Orthorhombic Hf5W from first principles

This crystal was built from Ti5W (Cmmm) by replacing Ti by Hf.

Method
Structure relaxed by r2SCAN in our DFT code. Relaxed separately: the hybrid HSE06 (our DFT code), PBEsol (our DFT code) and the machine-learned potential PET-MAD-S 1.6.

Computing times, on virtual CPUs of a shared AMD EPYC server
Method | k-points | One run
r2SCAN (our DFT code) | 9×9×13 | 2.6 min on 1 CPU
r2SCAN (VASP) | 9×9×13 | not given
PBEsol (our DFT code) | 9×9×13 | 1.7 min on 1 CPU
r2SCAN+SOC (our DFT code) | 9×9×13 | 1.7 min on 6 CPUs
r2SCAN-L (VASP) | 9×9×13 | not given
HSE06 (our DFT code) | 7×7×11 | 56 s on 12 CPUs
HISS (our DFT code) | 7×7×11 | 61 s on 12 CPUs
PET-MAD-S 1.6 | n/a | under 1 s on 1 CPU
One run is the wall time to compute the 6-atom cell from scratch, at fixed geometry with those k-points, plus any analysis of its bands, orbitals and charges, which differs between methods.

HSE06 tends to make a metal's bands too wide and its moments too large, so a GGA is often nearer to measurement. The density of states is a broadened average over interpolated bands, and can be 20% or more from the value at the Fermi level itself.

Properties
Property | r2SCAN | HSE06 | PBEsol | PET-MAD-S 1.6
Formation energy (eV/atom) | 0.091 | 0.124 | 0.081 | 0.087
Volume per atom (Å³) | 21.14 | 21.49 | 20.47 | 21.12
Bulk modulus (GPa) | n/a | n/a | n/a | 100
Density of states within 0.4 eV of E_F (states/eV per atom) | 1.01 | 0.75 | 1.13 | n/a

It has no band gap in r2SCAN. It has none in HSE06 or HISS either.

Stability
At 0 K, PET-MAD-S 1.6 finds no imaginary vibration in a supercell of 24 atoms. In r2SCAN it is unstable against its elements.

Structure
The crystal is orthorhombic (Cmmm). Its primitive cell in fractional coordinates:
a, b, c = 8.04, 8.04, 3.38 Å; α, β, γ = 90°, 90°, 144.51°
Hf 0 0 0
Hf 0.6405 0.3595 0
Hf 0.3595 0.6405 0
Hf 0.8188 0.1812 0.5
Hf 0.1812 0.8188 0.5
W 0.5 0.5 0.5